Computed properties of Zn7S3SeTe3 (R3m)

This crystal was derived from Pb7S3SeTe3 (R3m; itself made from PbS by substitution) by replacing Pb by Zn.

r2SCAN: meta-GGA DFT (VASP), gave the structure
PBEsol: plane-wave DFT (VASP), relaxed for itself
SevenNet-0: machine-learned potential, relaxed for itself

Computing times, on virtual CPUs of a shared Intel Xeon server
Method | k-points | One run
r2SCAN (VASP) | 9×9×9 | 8.5 min on 16 CPUs
PBEsol (VASP) | 9×9×9 | 4 min on 8 CPUs
SevenNet-0 | n/a | under 1 s on 1 CPU
One run is the wall time to compute the 14-atom cell from scratch, at fixed geometry with those k-points, plus any analysis of its bands, orbitals and charges, which differs between methods.

A machine-learned potential finds that this structure, once disturbed, distorts and gains at least 287 meV per atom. The formation energy's elemental references include the S8 molecule. The density of states is a broadened average over interpolated bands, and can be 20% or more from the value at the Fermi level itself.

The crystal is trigonal (R3m). Its primitive cell in extended XYZ format, in Å:
14
Lattice="-3.7865 0 0 -1.8933 0 -3.2792 1.8933 -22.1294 1.0931" pbc="T T T"
S 0 -13.902 0
S -3.787 -7.949 -2.186
S 0 -5.09 0
Se -1.893 -10.921 -1.093
Te -1.893 -20.563 -1.093
Te -3.787 -17.081 -2.186
Te -1.893 -1.916 -1.093
Zn 0 -0.217 0
Zn 0 -18.786 0
Zn -1.893 -15.182 -1.093
Zn -3.787 -12.39 -2.186
Zn 0 -9.393 0
Zn -1.893 -6.625 -1.093
Zn -3.787 -3.828 -2.186

Property | Method and value
Formation energy (eV/atom) | r2SCAN gives −0.409, PBEsol gives −0.326, SevenNet-0 gives −0.328
Volume per atom (Å³) | r2SCAN gives 19.63, PBEsol gives 19.07, SevenNet-0 gives 20.18
Density of states within 0.4 eV of E_F (states/eV per atom) | r2SCAN gives 0.21, PBEsol gives 0.23

It has no band gap in r2SCAN, and the states at the Fermi level are mainly Te p and Zn s.

At 0 K, SevenNet-0 finds it unstable, with imaginary vibration at the zone centre (down to 109i cm⁻¹).